Relaxed structures: C4H8N10O8

Hydrostatic pressure was applied to C4H8N10O8. The atoms and the lattice relaxed at each pressure.

C4H8N10O8 (P-1), relaxed in LDA (SIESTA):
{"group": "P-1", "cell": {"a": 5.65, "b": 7.081, "c": 7.794, "alpha": 67.43, "beta": 72.61, "gamma": 67.4}, "sites": [["C", "2i", 0.1246, 0.9173, 0.5116], ["C", "2i", 0.3746, 0.9222, 0.395], ["H", "2i", 0.0383, 0.7759, 0.0282], ["H", "2i", 0.0627, 0.6083, 0.2544], ["H", "2i", 0.2224, 0.5072, 0.0645], ["H", "2i", 0.3375, 0.6786, 0.1022], ["N", "2i", 0.1473, 0.7373, 0.657], ["N", "2i", 0.1664, 0.6413, 0.1146], ["N", "2i", 0.3206, 0.1364, 0.1044], ["N", "2i", 0.4498, 0.2578, 0.5202], ["N", "2i", 0.4534, 0.0777, 0.2401], ["O", "2i", 0.1724, 0.0367, 0.1098], ["O", "2i", 0.2097, 0.3315, 0.5445], ["O", "2i", 0.343, 0.3023, 0.9635], ["O", "2i", 0.4011, 0.6227, 0.6456]]}

C4H8N10O8 (P-1), at 1.5 GPa, relaxed in r2SCAN+D3(BJ) (our DFT code):
{"group": "P-1", "cell": {"a": 5.683, "b": 7.119, "c": 7.834, "alpha": 66.39, "beta": 73.57, "gamma": 67.9}, "sites": [["C", "2i", 0.1227, 0.9185, 0.5116], ["C", "2i", 0.3633, 0.9276, 0.3942], ["H", "2i", 0.0448, 0.7648, 0.0532], ["H", "2i", 0.094, 0.5774, 0.2631], ["H", "2i", 0.2238, 0.5117, 0.067], ["H", "2i", 0.3388, 0.6669, 0.1146], ["N", "2i", 0.1483, 0.7391, 0.6551], ["N", "2i", 0.176, 0.6297, 0.1259], ["N", "2i", 0.3101, 0.1383, 0.1012], ["N", "2i", 0.4336, 0.0861, 0.2389], ["N", "2i", 0.4619, 0.2499, 0.5235], ["O", "2i", 0.1736, 0.034, 0.1034], ["O", "2i", 0.2275, 0.3209, 0.5494], ["O", "2i", 0.3299, 0.3033, 0.9608], ["O", "2i", 0.3994, 0.6267, 0.6421]]}

C4H8N10O8 (P-1), at 1.5 GPa, relaxed in rVV10 (our DFT code):
{"group": "P-1", "cell": {"a": 5.691, "b": 7.173, "c": 7.896, "alpha": 66.72, "beta": 73.61, "gamma": 68.07}, "sites": [["C", "2i", 0.1224, 0.9181, 0.5113], ["C", "2i", 0.3649, 0.9263, 0.3939], ["H", "2i", 0.0495, 0.766, 0.0507], ["H", "2i", 0.0896, 0.5816, 0.2621], ["H", "2i", 0.2247, 0.5108, 0.0679], ["H", "2i", 0.3432, 0.6646, 0.1165], ["N", "2i", 0.1454, 0.7395, 0.6544], ["N", "2i", 0.1775, 0.6302, 0.1259], ["N", "2i", 0.3086, 0.1383, 0.102], ["N", "2i", 0.4347, 0.0852, 0.2392], ["N", "2i", 0.4567, 0.2493, 0.5274], ["O", "2i", 0.1689, 0.0341, 0.1034], ["O", "2i", 0.2206, 0.3186, 0.5526], ["O", "2i", 0.3279, 0.3052, 0.9616], ["O", "2i", 0.3963, 0.6237, 0.6443]]}

C4H8N10O8 (P-1), at 1.5 GPa, relaxed in LDA (SIESTA):
{"group": "P-1", "cell": {"a": 5.566, "b": 6.941, "c": 7.539, "alpha": 68.37, "beta": 73.5, "gamma": 68.6}, "sites": [["C", "2i", 0.1247, 0.9171, 0.5113], ["C", "2i", 0.3755, 0.9237, 0.3921], ["H", "2i", 0.0528, 0.774, 0.0307], ["H", "2i", 0.0734, 0.5934, 0.2576], ["H", "2i", 0.2285, 0.5034, 0.0555], ["H", "2i", 0.3532, 0.6666, 0.1084], ["N", "2i", 0.1472, 0.735, 0.6586], ["N", "2i", 0.1784, 0.6327, 0.1154], ["N", "2i", 0.3141, 0.136, 0.0964], ["N", "2i", 0.4482, 0.2567, 0.5222], ["N", "2i", 0.4535, 0.0804, 0.2327], ["O", "2i", 0.1595, 0.0349, 0.1063], ["O", "2i", 0.2068, 0.3282, 0.5463], ["O", "2i", 0.3371, 0.3009, 0.9496], ["O", "2i", 0.4019, 0.6214, 0.6461]]}

C4H8N10O8 (P-1), at 3 GPa, relaxed in LDA (SIESTA):
{"group": "P-1", "cell": {"a": 5.506, "b": 6.843, "c": 7.383, "alpha": 68.84, "beta": 73.82, "gamma": 69.32}, "sites": [["C", "2i", 0.1252, 0.917, 0.5108], ["C", "2i", 0.3767, 0.9262, 0.3894], ["H", "2i", 0.062, 0.7731, 0.0323], ["H", "2i", 0.079, 0.5828, 0.2589], ["H", "2i", 0.2328, 0.5021, 0.0476], ["H", "2i", 0.3626, 0.6591, 0.1124], ["N", "2i", 0.1481, 0.7326, 0.6588], ["N", "2i", 0.1856, 0.6273, 0.1152], ["N", "2i", 0.3098, 0.1369, 0.0907], ["N", "2i", 0.4455, 0.2545, 0.5251], ["N", "2i", 0.4533, 0.0846, 0.2269], ["O", "2i", 0.1511, 0.0341, 0.1049], ["O", "2i", 0.2028, 0.3236, 0.5496], ["O", "2i", 0.3332, 0.3008, 0.9392], ["O", "2i", 0.4044, 0.6204, 0.6447]]}

C4H8N10O8 (P-1), at 4.5 GPa, relaxed in r2SCAN+D3(BJ) (our DFT code):
{"group": "P-1", "cell": {"a": 5.563, "b": 6.909, "c": 7.485, "alpha": 67.71, "beta": 73.89, "gamma": 69.09}, "sites": [["C", "2i", 0.1235, 0.918, 0.5108], ["C", "2i", 0.3678, 0.93, 0.3897], ["H", "2i", 0.0575, 0.763, 0.0564], ["H", "2i", 0.1014, 0.5596, 0.2652], ["H", "2i", 0.23, 0.5097, 0.052], ["H", "2i", 0.3543, 0.6542, 0.1196], ["N", "2i", 0.1482, 0.7353, 0.6563], ["N", "2i", 0.1864, 0.6208, 0.1248], ["N", "2i", 0.3056, 0.1384, 0.0908], ["N", "2i", 0.438, 0.0905, 0.2284], ["N", "2i", 0.4557, 0.248, 0.5277], ["O", "2i", 0.1591, 0.0326, 0.1002], ["O", "2i", 0.218, 0.3156, 0.5538], ["O", "2i", 0.3279, 0.3014, 0.9419], ["O", "2i", 0.4029, 0.6245, 0.6408]]}

C4H8N10O8 (P-1), at 4.5 GPa, relaxed in rVV10 (our DFT code):
{"group": "P-1", "cell": {"a": 5.58, "b": 6.966, "c": 7.544, "alpha": 68.06, "beta": 74.0, "gamma": 69.19}, "sites": [["C", "2i", 0.1231, 0.9176, 0.5107], ["C", "2i", 0.3691, 0.928, 0.3902], ["H", "2i", 0.0608, 0.7642, 0.0542], ["H", "2i", 0.0957, 0.5643, 0.2649], ["H", "2i", 0.2304, 0.5086, 0.0539], ["H", "2i", 0.3563, 0.6526, 0.1225], ["N", "2i", 0.1448, 0.7358, 0.6559], ["N", "2i", 0.1865, 0.6215, 0.1256], ["N", "2i", 0.3049, 0.1378, 0.0924], ["N", "2i", 0.4396, 0.0882, 0.2299], ["N", "2i", 0.4515, 0.2483, 0.5301], ["O", "2i", 0.1552, 0.0326, 0.1007], ["O", "2i", 0.2125, 0.3148, 0.5549], ["O", "2i", 0.3266, 0.3027, 0.9438], ["O", "2i", 0.399, 0.6215, 0.6439]]}

C4H8N10O8 (P-1), at 4.5 GPa, relaxed in LDA (SIESTA):
{"group": "P-1", "cell": {"a": 5.453, "b": 6.765, "c": 7.29, "alpha": 69.12, "beta": 73.89, "gamma": 69.79}, "sites": [["C", "2i", 0.1256, 0.9168, 0.5106], ["C", "2i", 0.3787, 0.9276, 0.388], ["H", "2i", 0.0684, 0.7735, 0.031], ["H", "2i", 0.0778, 0.5786, 0.2581], ["H", "2i", 0.2348, 0.5012, 0.0424], ["H", "2i", 0.3673, 0.6541, 0.1155], ["N", "2i", 0.1483, 0.7305, 0.6592], ["N", "2i", 0.1887, 0.6246, 0.1143], ["N", "2i", 0.308, 0.1371, 0.0877], ["N", "2i", 0.4426, 0.2538, 0.5266], ["N", "2i", 0.4549, 0.0873, 0.2233], ["O", "2i", 0.1465, 0.0325, 0.1056], ["O", "2i", 0.1984, 0.3215, 0.5511], ["O", "2i", 0.3312, 0.3005, 0.933], ["O", "2i", 0.4064, 0.6191, 0.644]]}

C4H8N10O8 (P-1), at 6 GPa, relaxed in r2SCAN+D3(BJ) (our DFT code):
{"group": "P-1", "cell": {"a": 5.511, "b": 6.834, "c": 7.394, "alpha": 68.01, "beta": 73.88, "gamma": 69.46}, "sites": [["C", "2i", 0.1241, 0.9177, 0.5107], ["C", "2i", 0.3702, 0.9308, 0.3884], ["H", "2i", 0.0611, 0.7631, 0.0562], ["H", "2i", 0.1011, 0.5547, 0.2644], ["H", "2i", 0.2317, 0.5096, 0.0465], ["H", "2i", 0.3584, 0.6505, 0.1211], ["N", "2i", 0.1483, 0.7335, 0.6568], ["N", "2i", 0.1888, 0.6185, 0.1236], ["N", "2i", 0.3047, 0.1384, 0.0883], ["N", "2i", 0.4405, 0.0922, 0.2252], ["N", "2i", 0.4525, 0.2477, 0.5289], ["O", "2i", 0.155, 0.0314, 0.101], ["O", "2i", 0.213, 0.3141, 0.5551], ["O", "2i", 0.3274, 0.3008, 0.9364], ["O", "2i", 0.4049, 0.6232, 0.6404]]}

C4H8N10O8 (P-1), at 6 GPa, relaxed in rVV10 (our DFT code):
{"group": "P-1", "cell": {"a": 5.494, "b": 6.86, "c": 7.582, "alpha": 67.57, "beta": 73.19, "gamma": 69.5}, "sites": [["C", "2i", 0.125, 0.9174, 0.5099], ["C", "2i", 0.3742, 0.931, 0.3863], ["H", "2i", 0.079, 0.7689, 0.0398], ["H", "2i", 0.0818, 0.5691, 0.2529], ["H", "2i", 0.2345, 0.5068, 0.0458], ["H", "2i", 0.3647, 0.643, 0.1239], ["N", "2i", 0.1479, 0.7328, 0.6558], ["N", "2i", 0.1914, 0.6202, 0.1173], ["N", "2i", 0.3011, 0.1366, 0.0906], ["N", "2i", 0.4424, 0.2453, 0.5355], ["N", "2i", 0.4428, 0.0932, 0.2217], ["O", "2i", 0.1465, 0.0265, 0.1102], ["O", "2i", 0.1997, 0.3084, 0.5626], ["O", "2i", 0.3212, 0.3009, 0.9371], ["O", "2i", 0.4065, 0.62, 0.6414]]}

C4H8N10O8 (P-1), at 6 GPa, relaxed in LDA (SIESTA):
{"group": "P-1", "cell": {"a": 5.403, "b": 6.695, "c": 7.243, "alpha": 69.17, "beta": 73.82, "gamma": 70.16}, "sites": [["C", "2i", 0.1262, 0.9166, 0.5104], ["C", "2i", 0.3808, 0.9293, 0.3866], ["H", "2i", 0.0747, 0.7747, 0.0286], ["H", "2i", 0.0752, 0.5754, 0.2555], ["H", "2i", 0.2366, 0.501, 0.037], ["H", "2i", 0.3713, 0.6499, 0.1176], ["N", "2i", 0.1491, 0.7285, 0.6594], ["N", "2i", 0.1912, 0.6226, 0.1123], ["N", "2i", 0.3065, 0.1371, 0.0858], ["N", "2i", 0.4392, 0.2527, 0.5284], ["N", "2i", 0.4563, 0.0904, 0.2198], ["O", "2i", 0.1427, 0.0302, 0.1078], ["O", "2i", 0.1933, 0.3189, 0.5536], ["O", "2i", 0.3294, 0.3, 0.9281], ["O", "2i", 0.4093, 0.6179, 0.6431]]}
